Relaxed structures: BaLa2O2

Biaxial strain was applied to BaLa2O2 in the (110) plane. Positive strain is tensile. Indices refer to the conventional cell of the ordered crystal (I4/mmm). The atoms and the rest of the lattice relaxed, so that the only stress is the imposed one.

BaLa2O2 (I4/mmm), relaxed in PBEsol (VASP):
{"group": "I4/mmm", "cell": {"a": 4.145, "c": 19.159}, "sites": [["Ba", "2a", 0, 0, 0], ["La", "4e", 0, 0, 0.3091], ["O", "4d", 0, 0.5, 0.25]]}

BaLa2O2 (I4/mmm), relaxed in optPBE-vdW (VASP):
{"group": "I4/mmm", "cell": {"a": 4.209, "c": 19.345}, "sites": [["Ba", "2a", 0, 0, 0], ["La", "4e", 0, 0, 0.3095], ["O", "4d", 0, 0.5, 0.25]]}

BaLa2O2 (I4/mmm), relaxed in AM05 (SIESTA) (doubtful: it relaxed to a cell whose proportions differ from the given one's by over 8%):
{"group": "I4/mmm", "cell": {"a": 4.176, "c": 18.216}, "sites": [["Ba", "2a", 0, 0, 0], ["La", "4e", 0, 0, 0.3122], ["O", "4d", 0, 0.5, 0.25]]}

BaLa2O2 (I4/mmm), +1% biaxial strain in the (110) plane, relaxed in r2SCAN (VASP):
{"group": "Fmmm", "cell": {"a": 5.899, "b": 5.977, "c": 20.029}, "sites": [["Ba", "4a", 0, 0, 0], ["La", "8i", 0, 0, 0.3069], ["O", "8f", 0.25, 0.25, 0.25]]}

BaLa2O2 (I4/mmm), +1% biaxial strain in the (110) plane, relaxed in PBEsol (VASP):
{"group": "Fmmm", "cell": {"a": 5.841, "b": 5.92, "c": 19.351}, "sites": [["Ba", "4a", 0, 0, 0], ["La", "8i", 0, 0, 0.3083], ["O", "8f", 0.25, 0.25, 0.25]]}

BaLa2O2 (I4/mmm), +1% biaxial strain in the (110) plane, relaxed in optPBE-vdW (VASP):
{"group": "Fmmm", "cell": {"a": 5.932, "b": 6.013, "c": 19.54}, "sites": [["Ba", "4a", 0, 0, 0], ["La", "8i", 0, 0, 0.3086], ["O", "8f", 0.25, 0.25, 0.25]]}

BaLa2O2 (I4/mmm), +1% biaxial strain in the (110) plane, relaxed in AM05 (SIESTA) (doubtful: it relaxed to a cell whose proportions differ from the given one's by over 8%):
{"group": "Fmmm", "cell": {"a": 5.876, "b": 5.963, "c": 18.418}, "sites": [["Ba", "4a", 0, 0, 0], ["La", "8i", 0, 0, 0.3114], ["O", "8f", 0.25, 0.25, 0.25]]}

BaLa2O2 (I4/mmm), +2% biaxial strain in the (110) plane, relaxed in r2SCAN (VASP):
{"group": "Fmmm", "cell": {"a": 5.88, "b": 6.037, "c": 20.227}, "sites": [["Ba", "4a", 0, 0, 0], ["La", "8i", 0, 0, 0.3061], ["O", "8f", 0.25, 0.25, 0.25]]}

BaLa2O2 (I4/mmm), +2% biaxial strain in the (110) plane, relaxed in PBEsol (VASP):
{"group": "Fmmm", "cell": {"a": 5.82, "b": 5.979, "c": 19.542}, "sites": [["Ba", "4a", 0, 0, 0], ["La", "8i", 0, 0, 0.3075], ["O", "8f", 0.25, 0.25, 0.25]]}

BaLa2O2 (I4/mmm), +2% biaxial strain in the (110) plane, relaxed in optPBE-vdW (VASP):
{"group": "Fmmm", "cell": {"a": 5.912, "b": 6.072, "c": 19.734}, "sites": [["Ba", "4a", 0, 0, 0], ["La", "8i", 0, 0, 0.3078], ["O", "8f", 0.25, 0.25, 0.25]]}

BaLa2O2 (I4/mmm), +2% biaxial strain in the (110) plane, relaxed in AM05 (SIESTA) (doubtful: it relaxed to a cell whose proportions differ from the given one's by over 8%):
{"group": "Fmmm", "cell": {"a": 5.85, "b": 6.022, "c": 18.601}, "sites": [["Ba", "4a", 0, 0, 0], ["La", "8i", 0, 0, 0.3106], ["O", "8f", 0.25, 0.25, 0.25]]}

BaLa2O2 (I4/mmm), +3% biaxial strain in the (110) plane, relaxed in r2SCAN (VASP):
{"group": "Fmmm", "cell": {"a": 5.863, "b": 6.096, "c": 20.426}, "sites": [["Ba", "4a", 0, 0, 0], ["La", "8i", 0, 0, 0.3053], ["O", "8f", 0.25, 0.25, 0.25]]}

BaLa2O2 (I4/mmm), +3% biaxial strain in the (110) plane, relaxed in PBEsol (VASP):
{"group": "Fmmm", "cell": {"a": 5.801, "b": 6.037, "c": 19.734}, "sites": [["Ba", "4a", 0, 0, 0], ["La", "8i", 0, 0, 0.3067], ["O", "8f", 0.25, 0.25, 0.25]]}

BaLa2O2 (I4/mmm), +3% biaxial strain in the (110) plane, relaxed in optPBE-vdW (VASP):
{"group": "Fmmm", "cell": {"a": 5.894, "b": 6.132, "c": 19.927}, "sites": [["Ba", "4a", 0, 0, 0], ["La", "8i", 0, 0, 0.307], ["O", "8f", 0.25, 0.25, 0.25]]}

BaLa2O2 (I4/mmm), +3% biaxial strain in the (110) plane, relaxed in AM05 (SIESTA) (doubtful: it relaxed to a cell whose proportions differ from the given one's by over 8%):
{"group": "Fmmm", "cell": {"a": 5.826, "b": 6.081, "c": 18.783}, "sites": [["Ba", "4a", 0, 0, 0], ["La", "8i", 0, 0, 0.3098], ["O", "8f", 0.25, 0.25, 0.25]]}

BaLa2O2 (I4/mmm), +3% biaxial strain in the (110) plane, other dimensions held, relaxed in r2SCAN (VASP):
{"group": "Fmmm", "cell": {"a": 5.918, "b": 6.096, "c": 20.426}, "sites": [["Ba", "4a", 0, 0, 0], ["La", "8i", 0, 0, 0.3048], ["O", "8f", 0.25, 0.25, 0.25]]}

BaLa2O2 (I4/mmm), +3% biaxial strain in the (110) plane, other dimensions held, relaxed in PBEsol (VASP):
{"group": "Fmmm", "cell": {"a": 5.862, "b": 6.037, "c": 19.734}, "sites": [["Ba", "4a", 0, 0, 0], ["La", "8i", 0, 0, 0.3061], ["O", "8f", 0.25, 0.25, 0.25]]}

BaLa2O2 (I4/mmm), +3% biaxial strain in the (110) plane, other dimensions held, relaxed in optPBE-vdW (VASP):
{"group": "Fmmm", "cell": {"a": 5.953, "b": 6.132, "c": 19.927}, "sites": [["Ba", "4a", 0, 0, 0], ["La", "8i", 0, 0, 0.3065], ["O", "8f", 0.25, 0.25, 0.25]]}

BaLa2O2 (I4/mmm), +3% biaxial strain in the (110) plane, other dimensions held, relaxed in AM05 (SIESTA) (doubtful: it relaxed to a cell whose proportions differ from the given one's by over 8%):
{"group": "Fmmm", "cell": {"a": 5.904, "b": 6.081, "c": 18.783}, "sites": [["Ba", "4a", 0, 0, 0], ["La", "8i", 0, 0, 0.309], ["O", "8f", 0.25, 0.25, 0.25]]}
